Relaxed structures: Pt

A uniaxial stress strained pure Pt along [001]. Positive strain is tensile. The atoms and the rest of the lattice relaxed, so that the only stress is the imposed one.

Pt (Fm-3m), relaxed in HISS (our DFT code):
{"group": "Fm-3m", "cell": {"a": 3.915}, "sites": [["Pt", "4a", 0, 0, 0]]}

Pt (Fm-3m), +1% uniaxial strain along [001], relaxed in r2SCAN (our DFT code):
{"group": "I4/mmm", "cell": {"a": 2.774, "c": 3.979}, "sites": [["Pt", "2a", 0, 0, 0]]}

Pt (Fm-3m), +1% uniaxial strain along [001], relaxed in PBEsol (our DFT code):
{"group": "I4/mmm", "cell": {"a": 2.759, "c": 3.957}, "sites": [["Pt", "2a", 0, 0, 0]]}

Pt (Fm-3m), +1% uniaxial strain along [001], relaxed in LDA (GPAW):
{"group": "I4/mmm", "cell": {"a": 2.739, "c": 3.927}, "sites": [["Pt", "2a", 0, 0, 0]]}

Pt (Fm-3m), +1% uniaxial strain along [001], relaxed in OFR2 (VASP):
{"group": "I4/mmm", "cell": {"a": 2.764, "c": 3.964}, "sites": [["Pt", "2a", 0, 0, 0]]}

Pt (Fm-3m), +1% uniaxial strain along [001], relaxed in SCAN (VASP):
{"group": "I4/mmm", "cell": {"a": 2.744, "c": 3.936}, "sites": [["Pt", "2a", 0, 0, 0]]}

Pt (Fm-3m), +1% uniaxial strain along [001], relaxed in HISS (our DFT code):
{"group": "I4/mmm", "cell": {"a": 2.754, "c": 3.954}, "sites": [["Pt", "2a", 0, 0, 0]]}

Pt (Fm-3m), +1% uniaxial strain along [001], relaxed in HSE06 (our DFT code):
{"group": "I4/mmm", "cell": {"a": 2.764, "c": 3.966}, "sites": [["Pt", "2a", 0, 0, 0]]}

Pt (Fm-3m), +1% uniaxial strain along [001], relaxed in WC (SIESTA):
{"group": "I4/mmm", "cell": {"a": 2.767, "c": 3.967}, "sites": [["Pt", "2a", 0, 0, 0]]}

Pt (Fm-3m), +2% uniaxial strain along [001], relaxed in r2SCAN (our DFT code):
{"group": "I4/mmm", "cell": {"a": 2.764, "c": 4.018}, "sites": [["Pt", "2a", 0, 0, 0]]}

Pt (Fm-3m), +2% uniaxial strain along [001], relaxed in PBEsol (our DFT code):
{"group": "I4/mmm", "cell": {"a": 2.749, "c": 3.996}, "sites": [["Pt", "2a", 0, 0, 0]]}

Pt (Fm-3m), +2% uniaxial strain along [001], relaxed in LDA (GPAW):
{"group": "I4/mmm", "cell": {"a": 2.728, "c": 3.966}, "sites": [["Pt", "2a", 0, 0, 0]]}

Pt (Fm-3m), +2% uniaxial strain along [001], relaxed in OFR2 (VASP):
{"group": "I4/mmm", "cell": {"a": 2.754, "c": 4.004}, "sites": [["Pt", "2a", 0, 0, 0]]}

Pt (Fm-3m), +2% uniaxial strain along [001], relaxed in SCAN (VASP):
{"group": "I4/mmm", "cell": {"a": 2.733, "c": 3.975}, "sites": [["Pt", "2a", 0, 0, 0]]}

Pt (Fm-3m), +2% uniaxial strain along [001], relaxed in HISS (our DFT code):
{"group": "I4/mmm", "cell": {"a": 2.743, "c": 3.993}, "sites": [["Pt", "2a", 0, 0, 0]]}

Pt (Fm-3m), +2% uniaxial strain along [001], relaxed in HSE06 (our DFT code):
{"group": "I4/mmm", "cell": {"a": 2.753, "c": 4.006}, "sites": [["Pt", "2a", 0, 0, 0]]}

Pt (Fm-3m), +2% uniaxial strain along [001], relaxed in WC (SIESTA):
{"group": "I4/mmm", "cell": {"a": 2.756, "c": 4.006}, "sites": [["Pt", "2a", 0, 0, 0]]}

Pt (Fm-3m), +3% uniaxial strain along [001], relaxed in r2SCAN (our DFT code):
{"group": "I4/mmm", "cell": {"a": 2.754, "c": 4.058}, "sites": [["Pt", "2a", 0, 0, 0]]}

Pt (Fm-3m), +3% uniaxial strain along [001], relaxed in PBEsol (our DFT code):
{"group": "I4/mmm", "cell": {"a": 2.739, "c": 4.035}, "sites": [["Pt", "2a", 0, 0, 0]]}

Pt (Fm-3m), +3% uniaxial strain along [001], relaxed in LDA (GPAW):
{"group": "I4/mmm", "cell": {"a": 2.718, "c": 4.005}, "sites": [["Pt", "2a", 0, 0, 0]]}

Pt (Fm-3m), +3% uniaxial strain along [001], relaxed in OFR2 (VASP):
{"group": "I4/mmm", "cell": {"a": 2.743, "c": 4.043}, "sites": [["Pt", "2a", 0, 0, 0]]}

Pt (Fm-3m), +3% uniaxial strain along [001], relaxed in SCAN (VASP):
{"group": "I4/mmm", "cell": {"a": 2.723, "c": 4.014}, "sites": [["Pt", "2a", 0, 0, 0]]}

Pt (Fm-3m), +3% uniaxial strain along [001], relaxed in HISS (our DFT code):
{"group": "I4/mmm", "cell": {"a": 2.733, "c": 4.032}, "sites": [["Pt", "2a", 0, 0, 0]]}

Pt (Fm-3m), +3% uniaxial strain along [001], relaxed in HSE06 (our DFT code):
{"group": "I4/mmm", "cell": {"a": 2.742, "c": 4.045}, "sites": [["Pt", "2a", 0, 0, 0]]}

Pt (Fm-3m), +3% uniaxial strain along [001], relaxed in WC (SIESTA):
{"group": "I4/mmm", "cell": {"a": 2.746, "c": 4.046}, "sites": [["Pt", "2a", 0, 0, 0]]}

Pt (Fm-3m), +3% uniaxial strain along [001], other dimensions held, relaxed in r2SCAN (our DFT code):
{"group": "I4/mmm", "cell": {"a": 2.786, "c": 4.058}, "sites": [["Pt", "2a", 0, 0, 0]]}

Pt (Fm-3m), +3% uniaxial strain along [001], other dimensions held, relaxed in PBEsol (our DFT code):
{"group": "I4/mmm", "cell": {"a": 2.77, "c": 4.035}, "sites": [["Pt", "2a", 0, 0, 0]]}

Pt (Fm-3m), +3% uniaxial strain along [001], other dimensions held, relaxed in LDA (GPAW):
{"group": "I4/mmm", "cell": {"a": 2.75, "c": 4.005}, "sites": [["Pt", "2a", 0, 0, 0]]}

Pt (Fm-3m), +3% uniaxial strain along [001], other dimensions held, relaxed in OFR2 (VASP):
{"group": "I4/mmm", "cell": {"a": 2.775, "c": 4.043}, "sites": [["Pt", "2a", 0, 0, 0]]}

Pt (Fm-3m), +3% uniaxial strain along [001], other dimensions held, relaxed in SCAN (VASP):
{"group": "I4/mmm", "cell": {"a": 2.755, "c": 4.014}, "sites": [["Pt", "2a", 0, 0, 0]]}

Pt (Fm-3m), +3% uniaxial strain along [001], other dimensions held, relaxed in HISS (our DFT code):
{"group": "I4/mmm", "cell": {"a": 2.768, "c": 4.032}, "sites": [["Pt", "2a", 0, 0, 0]]}

Pt (Fm-3m), +3% uniaxial strain along [001], other dimensions held, relaxed in HSE06 (our DFT code):
{"group": "I4/mmm", "cell": {"a": 2.777, "c": 4.045}, "sites": [["Pt", "2a", 0, 0, 0]]}

Pt (Fm-3m), +3% uniaxial strain along [001], other dimensions held, relaxed in WC (SIESTA):
{"group": "I4/mmm", "cell": {"a": 2.777, "c": 4.046}, "sites": [["Pt", "2a", 0, 0, 0]]}
